Relaxed structures: TiTe2

Sheets with different numbers of (0001) layers were taken from layered TiTe2, stacked as in the bulk. Each sheet stands free in vacuum, and its atoms and in-plane lattice relaxed.

TiTe2 (P63mc), relaxed in r2SCAN+D3(BJ)-ATM+SOC:
{"group": "P6_3mc", "cell": {"a": 3.769, "c": 13.579}, "sites": [["Te", "2a", 0, 0, 0.126], ["Te", "2b", "1/3", "2/3", 0.3745], ["Ti", "2b", "1/3", "2/3", 0.9998]]}

A sheet of TiTe2 (P63mc), 1 layer, relaxed in r2SCAN+D3(BJ)-ATM+SOC:
3
Lattice="3.7643 0 0 -1.8822 3.26 0 0 0 16.4666" pbc="T T F"
Te 0.941 0.543 6.516
Ti 0.941 2.717 8.231
Te -0.941 1.63 9.945

A sheet of TiTe2 (P63mc), 2 layers, relaxed in r2SCAN+D3(BJ)-ATM+SOC:
6
Lattice="3.7648 0 0 -1.8824 3.2604 0 0 0 23.2286" pbc="T T F"
Te 0.941 0.543 6.481
Ti 0.941 2.717 8.196
Te -0.941 1.63 9.907
Te 0.941 2.717 13.319
Ti 0.941 0.543 15.024
Te -0.941 1.63 16.744

A sheet of TiTe2 (P63mc), 3 layers, relaxed in r2SCAN+D3(BJ):
9
Lattice="3.7567 0 0 -1.8783 3.2534 0 0 0 29.9906" pbc="T T F"
Te 0.939 0.542 6.481
Ti 0.939 2.711 8.2
Te -0.939 1.627 9.912
Te 0.939 2.711 13.283
Ti 0.939 0.542 14.989
Te -0.939 1.627 16.707
Te 0.939 0.542 20.076
Ti 0.939 2.711 21.781
Te -0.939 1.627 23.506

A sheet of TiTe2 (P63mc), 3 layers, relaxed in rVV10:
9
Lattice="3.7999 0 0 -1.9 3.2908 0 0 0 29.9906" pbc="T T F"
Te 0.95 0.548 6.416
Ti 0.95 2.742 8.163
Te -0.95 1.645 9.904
Te 0.95 2.742 13.253
Ti 0.95 0.548 14.988
Te -0.95 1.645 16.737
Te 0.95 0.548 20.084
Ti 0.95 2.742 21.817
Te -0.95 1.645 23.571

A sheet of TiTe2 (P63mc), 3 layers, relaxed in r2SCAN+D3(BJ)-ATM+SOC:
9
Lattice="3.7659 0 0 -1.883 3.2614 0 0 0 29.9906" pbc="T T F"
Te 0.941 0.544 6.459
Ti 0.941 2.718 8.174
Te -0.941 1.631 9.884
Te 0.941 2.718 13.285
Ti 0.941 0.544 14.989
Te -0.941 1.631 16.704
Te 0.941 0.544 20.104
Ti 0.941 2.718 21.808
Te -0.941 1.631 23.528

A sheet of TiTe2 (P63mc), 4 layers, relaxed in r2SCAN+D3(BJ)-ATM+SOC:
12
Lattice="3.7667 0 0 -1.8833 3.262 0 0 0 36.7526" pbc="T T F"
Te 0.942 0.544 6.446
Ti 0.942 2.718 8.16
Te -0.942 1.631 9.87
Te 0.942 2.718 13.264
Ti 0.942 0.544 14.968
Te -0.942 1.631 16.682
Te 0.942 0.544 20.069
Ti 0.942 2.718 21.772
Te -0.942 1.631 23.487
Te 0.942 2.718 26.88
Ti 0.942 0.544 28.584
Te -0.942 1.631 30.304
